Relaxed structures: Nb11PdSe16

A second Pd atom was put on Nb sites at different distances from the first, in Pd-doped Nb3Se4. All runs used one cell of 28 atoms, in which the atoms and the lattice relaxed.

Nb11PdSe16 (Pm), relaxed in r2SCAN:
{"group": "Pm", "cell": {"a": 10.071, "b": 7.014, "c": 10.139, "beta": 119.42}, "sites": [["Nb", "1a", 0.1057, 0, 0.4832], ["Nb", "1a", 0.5062, 0, 0.6139], ["Nb", "1b", 0.1096, 0.5, 0.4847], ["Nb", "1b", 0.3803, 0.5, 0.8972], ["Nb", "1b", 0.502, 0.5, 0.6086], ["Nb", "2c", 0.4875, 0.2416, 0.378], ["Nb", "2c", 0.6248, 0.2658, 0.1123], ["Nb", "2c", 0.8919, 0.2502, 0.5094], ["Pd", "1a", 0.4053, 0, 0.9376], ["Se", "1a", 0.0516, 0, 0.7085], ["Se", "1a", 0.2785, 0, 0.339], ["Se", "1a", 0.6576, 0, 0.9472], ["Se", "1a", 0.6688, 0, 0.3302], ["Se", "1b", 0.057, 0.5, 0.7135], ["Se", "1b", 0.2821, 0.5, 0.3335], ["Se", "1b", 0.6549, 0.5, 0.9346], ["Se", "1b", 0.6711, 0.5, 0.3389], ["Se", "2c", 0.3298, 0.2519, 0.664], ["Se", "2c", 0.3457, 0.2598, 0.0656], ["Se", "2c", 0.7124, 0.2504, 0.6551], ["Se", "2c", 0.9427, 0.2533, 0.2804]]}

Nb11PdSe16 (Pm), relaxed in PBEsol:
{"group": "Pm", "cell": {"a": 9.951, "b": 6.901, "c": 9.994, "beta": 119.26}, "sites": [["Nb", "1a", 0.1084, 0, 0.4829], ["Nb", "1a", 0.5072, 0, 0.617], ["Nb", "1b", 0.1133, 0.5, 0.486], ["Nb", "1b", 0.3776, 0.5, 0.8928], ["Nb", "1b", 0.5018, 0.5, 0.6123], ["Nb", "2c", 0.4887, 0.2417, 0.3754], ["Nb", "2c", 0.626, 0.2648, 0.1141], ["Nb", "2c", 0.8887, 0.252, 0.5086], ["Pd", "1a", 0.4026, 0, 0.9347], ["Se", "1a", 0.0542, 0, 0.71], ["Se", "1a", 0.2782, 0, 0.3397], ["Se", "1a", 0.6564, 0, 0.943], ["Se", "1a", 0.6694, 0, 0.3293], ["Se", "1b", 0.0592, 0.5, 0.7158], ["Se", "1b", 0.2813, 0.5, 0.3348], ["Se", "1b", 0.6547, 0.5, 0.9326], ["Se", "1b", 0.6694, 0.5, 0.3383], ["Se", "2c", 0.3301, 0.2488, 0.6664], ["Se", "2c", 0.3438, 0.2603, 0.0667], ["Se", "2c", 0.7147, 0.2511, 0.6554], ["Se", "2c", 0.9412, 0.2539, 0.2788]]}

Nb5PdSe8 (P1), close pair, relaxed in r2SCAN:
28
Lattice="0.0143 0 -7.0211 5.0534 -8.8647 -0.0105 -4.9695 -8.8161 0.0101" pbc="T T T"
Se 0.091 -11.735 -6.19
Se 1.902 -8.342 -6.15
Se -3.057 -6.235 -6.177
Nb 2.018 -5.46 -6.165
Nb -1.323 -4.311 -6.197
Se 1.148 -3.012 -6.199
Pd -0.542 -8.513 -5.781
Se -0.016 -5.928 -4.454
Se -1.086 -14.615 -4.411
Nb 1.41 -13.34 -4.431
Nb -1.971 -12.162 -4.422
Se 3.19 -11.403 -4.435
Se -2.163 -9.372 -4.213
Pd 1.218 -9.733 -4.066
Nb -0.668 -7.944 -2.754
Se 0.079 -11.761 -2.698
Se -3.027 -6.283 -2.653
Nb 1.975 -5.401 -2.703
Nb -1.295 -4.33 -2.69
Se 1.156 -2.956 -2.645
Se 1.919 -8.112 -2.47
Se 3.102 -11.374 -0.957
Nb 0.783 -9.784 -0.969
Se -1.119 -14.646 -0.909
Nb 1.352 -13.328 -0.916
Nb -1.936 -12.196 -0.886
Se -0.043 -5.911 -0.929
Se -1.724 -9.343 -0.829

Nb5PdSe8 (P1), close pair, relaxed in PBEsol:
28
Lattice="0.0095 0.0108 -6.8993 4.9977 -8.7497 0.0067 -4.9109 -8.6995 0.0203" pbc="T T T"
Se -2.995 -6.168 -6.084
Nb -1.278 -4.252 -6.098
Se 1.112 -2.959 -6.094
Se 0.101 -11.532 -6.043
Se 1.884 -8.199 -6.007
Nb 1.988 -5.395 -6.044
Pd -0.547 -8.386 -5.648
Se -0.026 -5.875 -4.405
Se -1.046 -14.422 -4.315
Nb 1.367 -13.158 -4.342
Nb -1.936 -11.979 -4.341
Se 3.141 -11.238 -4.332
Se -2.19 -9.257 -4.116
Pd 1.191 -9.611 -3.945
Nb -0.658 -7.796 -2.696
Nb 1.932 -5.356 -2.658
Se 0.067 -11.584 -2.65
Se -2.976 -6.218 -2.605
Nb -1.243 -4.299 -2.634
Se 1.12 -2.92 -2.596
Se 1.935 -7.985 -2.386
Se -1.08 -14.439 -0.88
Nb 1.308 -13.131 -0.891
Nb -1.89 -11.998 -0.857
Se 3.064 -11.211 -0.927
Nb 0.774 -9.674 -0.933
Se -0.039 -5.875 -0.887
Se -1.728 -9.22 -0.798

Nb5PdSe8 (Pm), middle pair, relaxed in r2SCAN:
{"group": "Pm", "cell": {"a": 9.875, "b": 3.516, "c": 10.014, "beta": 113.96}, "sites": [["Nb", "1a", 0.4936, 0, 0.1303], ["Nb", "1a", 0.6319, 0, 0.5208], ["Nb", "1a", 0.8776, 0, 0.3462], ["Nb", "1b", 0.4008, 0.5, 0.533], ["Nb", "1b", 0.5124, 0.5, 0.904], ["Pd", "1b", 0.083, 0.5, 0.5466], ["Se", "1a", 0.3303, 0, 0.6963], ["Se", "1a", 0.3585, 0, 0.3296], ["Se", "1a", 0.7108, 0, 0.0448], ["Se", "1a", 0.9305, 0, 0.6172], ["Se", "1b", 0.037, 0.5, 0.2875], ["Se", "1b", 0.2983, 0.5, 0.9892], ["Se", "1b", 0.6659, 0.5, 0.3302], ["Se", "1b", 0.6693, 0.5, 0.7243]]}

Nb5PdSe8 (Pm), middle pair, relaxed in PBEsol:
{"group": "Pm", "cell": {"a": 9.717, "b": 3.424, "c": 9.918, "beta": 112.84}, "sites": [["Nb", "1a", 0.1207, 0, 0.6534], ["Nb", "1a", 0.3665, 0, 0.4826], ["Nb", "1a", 0.5069, 0, 0.8648], ["Nb", "1b", 0.488, 0.5, 0.0978], ["Nb", "1b", 0.6049, 0.5, 0.4656], ["Pd", "1b", 0.9084, 0.5, 0.4548], ["Se", "1a", 0.0698, 0, 0.3821], ["Se", "1a", 0.2863, 0, 0.9524], ["Se", "1a", 0.6418, 0, 0.6706], ["Se", "1a", 0.6749, 0, 0.2993], ["Se", "1b", 0.3332, 0.5, 0.6703], ["Se", "1b", 0.3355, 0.5, 0.2775], ["Se", "1b", 0.7059, 0.5, 0.0136], ["Se", "1b", 0.9572, 0.5, 0.7151]]}

Nb5PdSe8 (Pm), far pair, relaxed in r2SCAN:
{"group": "Pm", "cell": {"a": 10.065, "b": 7.086, "c": 10.11, "beta": 118.98}, "sites": [["Nb", "1a", 0.1025, 0, 0.6083], ["Nb", "1a", 0.3878, 0, 0.5004], ["Nb", "1a", 0.5151, 0, 0.8915], ["Nb", "1b", 0.383, 0.5, 0.4919], ["Nb", "2c", 0.4898, 0.2371, 0.1161], ["Nb", "2c", 0.6229, 0.2571, 0.5086], ["Nb", "2c", 0.887, 0.2365, 0.371], ["Pd", "1b", 0.0683, 0.5, 0.5865], ["Pd", "1b", 0.5312, 0.5, 0.9382], ["Se", "1a", 0.0593, 0, 0.3343], ["Se", "1a", 0.2832, 0, 0.9396], ["Se", "1a", 0.6622, 0, 0.3342], ["Se", "1a", 0.6662, 0, 0.7129], ["Se", "1b", 0.0483, 0.5, 0.3309], ["Se", "1b", 0.2979, 0.5, 0.9662], ["Se", "1b", 0.6608, 0.5, 0.7106], ["Se", "1b", 0.6688, 0.5, 0.329], ["Se", "2c", 0.3352, 0.2475, 0.6672], ["Se", "2c", 0.3425, 0.2456, 0.2914], ["Se", "2c", 0.7168, 0.2359, 0.0592], ["Se", "2c", 0.9386, 0.2424, 0.6493]]}

Nb5PdSe8 (Pm), far pair, relaxed in PBEsol:
{"group": "Pm", "cell": {"a": 9.907, "b": 6.981, "c": 9.979, "beta": 119.13}, "sites": [["Nb", "1a", 0.1088, 0, 0.6146], ["Nb", "1a", 0.3837, 0, 0.5007], ["Nb", "1a", 0.513, 0, 0.8859], ["Nb", "1b", 0.3778, 0.5, 0.4891], ["Nb", "2c", 0.4909, 0.237, 0.118], ["Nb", "2c", 0.6245, 0.2568, 0.5075], ["Nb", "2c", 0.8838, 0.2379, 0.3695], ["Pd", "1b", 0.0724, 0.5, 0.5895], ["Pd", "1b", 0.5327, 0.5, 0.935], ["Se", "1a", 0.0625, 0, 0.3378], ["Se", "1a", 0.2806, 0, 0.937], ["Se", "1a", 0.663, 0, 0.3349], ["Se", "1a", 0.6664, 0, 0.7149], ["Se", "1b", 0.0506, 0.5, 0.3305], ["Se", "1b", 0.295, 0.5, 0.9622], ["Se", "1b", 0.6584, 0.5, 0.7123], ["Se", "1b", 0.6683, 0.5, 0.3276], ["Se", "2c", 0.3354, 0.254, 0.6696], ["Se", "2c", 0.3405, 0.2442, 0.2879], ["Se", "2c", 0.7205, 0.2344, 0.0596], ["Se", "2c", 0.9378, 0.2425, 0.6521]]}
